Relaxed structures: Pd2GeSi

Biaxial strain was applied to Pd2GeSi in the (001) plane. Positive strain is tensile. Indices refer to the conventional cell of the ordered crystal (P21). The atoms and the rest of the lattice relaxed, so that the only stress is the imposed one.

Pd2GeSi (P21), -1.6% biaxial strain in the (001) plane, relaxed in PBEsol (VASP):
{"group": "P2_1", "cell": {"a": 4.873, "b": 4.631, "c": 5.324, "beta": 95.45}, "sites": [["Ge", "2a", 0.3621, 0.6345, 0.9168], ["Pd", "2a", 0.1068, 0.1296, 0.8817], ["Pd", "2a", 0.3329, 0.8743, 0.4513], ["Si", "2a", 0.1592, 0.3616, 0.4508]]}

Pd2GeSi (P21), -0.8% biaxial strain in the (001) plane, relaxed in PBEsol (VASP):
{"group": "P2_1", "cell": {"a": 4.913, "b": 4.668, "c": 5.237, "beta": 96.0}, "sites": [["Ge", "2a", 0.3596, 0.6359, 0.9201], ["Pd", "2a", 0.1113, 0.1302, 0.8876], ["Pd", "2a", 0.3303, 0.8737, 0.4515], ["Si", "2a", 0.1608, 0.3601, 0.4479]]}

Pd2GeSi (P21), +0.8% biaxial strain in the (001) plane, relaxed in PBEsol (VASP):
{"group": "P2_1", "cell": {"a": 4.992, "b": 4.743, "c": 5.065, "beta": 96.53}, "sites": [["Ge", "2a", 0.3559, 0.6405, 0.9252], ["Pd", "2a", 0.1202, 0.1345, 0.8988], ["Pd", "2a", 0.3263, 0.8705, 0.4479], ["Si", "2a", 0.1629, 0.3545, 0.4379]]}

Pd2GeSi (P21), +1.6% biaxial strain in the (001) plane, relaxed in PBEsol (VASP):
{"group": "P2_1", "cell": {"a": 4.991, "b": 4.781, "c": 5.031, "beta": 96.64}, "sites": [["Ge", "2a", 0.0726, 0.8574, 0.6455], ["Pd", "2a", 0.0971, 0.3631, 0.8766], ["Pd", "2a", 0.4463, 0.1313, 0.325], ["Si", "2a", 0.4334, 0.6482, 0.1638]]}

Pd2GeSi (P21), +1.6% biaxial strain in the (001) plane, other dimensions held, relaxed in PBEsol (VASP):
{"group": "P2_1", "cell": {"a": 5.031, "b": 4.781, "c": 5.154, "beta": 96.48}, "sites": [["Ge", "2a", 0.3555, 0.641, 0.9267], ["Pd", "2a", 0.1146, 0.1318, 0.8913], ["Pd", "2a", 0.3266, 0.8713, 0.4517], ["Si", "2a", 0.1653, 0.3559, 0.4445]]}
